Monoclinic Ta2MoWN2 from first principles

This crystal was derived from TaMoN (P4/nmm) by making a 2 + 2 superlattice of Mo and W (100) planes.

Method
The geometry is from r2SCAN (VASP, 520 eV cutoff) under symmetry constraints. Values from the machine-learned potential PET-OMat-S follow a separate relaxation.

Computing times, on virtual CPUs of a shared Intel Xeon server
Method | k-points | One run
r2SCAN (VASP) | 10×5×4 | not given
r2SCAN (GPAW) | 10×5×4 | 13 min on 8 CPUs
mBEEF (VASP) | 10×5×4 | not given
MS2 (VASP) | 10×5×4 | not given
PET-OMat-S | n/a | under 1 s on 1 CPU
One run is the wall time to compute the 12-atom cell from scratch, at fixed geometry with those k-points, plus any analysis of its bands, orbitals and charges, which differs between methods.

The density of states is a broadened average over interpolated bands, and can be 20% or more from the value at the Fermi level itself. The k-mesh alone can make changes of about 3% in the density of states, so its trend here is hardly resolved.

Properties
Property | Method and value
Formation energy (eV/atom) | r2SCAN gives −0.862, PET-OMat-S gives −0.750
Volume per atom (Å³) | r2SCAN gives 12.44, PET-OMat-S gives 12.60
Bulk modulus (GPa) | PET-OMat-S gives 309
Density of states within 0.4 eV of E_F (states/eV per atom) | r2SCAN gives 0.25

It has no band gap in r2SCAN, and the states at the Fermi level are mainly Ta d, Mo d and W d.

Stability
At 0 K, PET-OMat-S finds no imaginary vibration in a supercell of 24 atoms.

Structure
Monoclinic, P21/m (No. 11), with a = 6.167 Å, b = 3.084 Å, c = 7.848 Å, β = 90.0°
N 2e (0.375, 1/4, 0.122), 2e (0.875, 1/4, 0.123)
W 2e (0.375, 1/4, 0.402)
Mo 2e (0.125, 3/4, 0.598)
Ta 2e (0.374, 1/4, 0.833), 2e (0.125, 3/4, 0.167)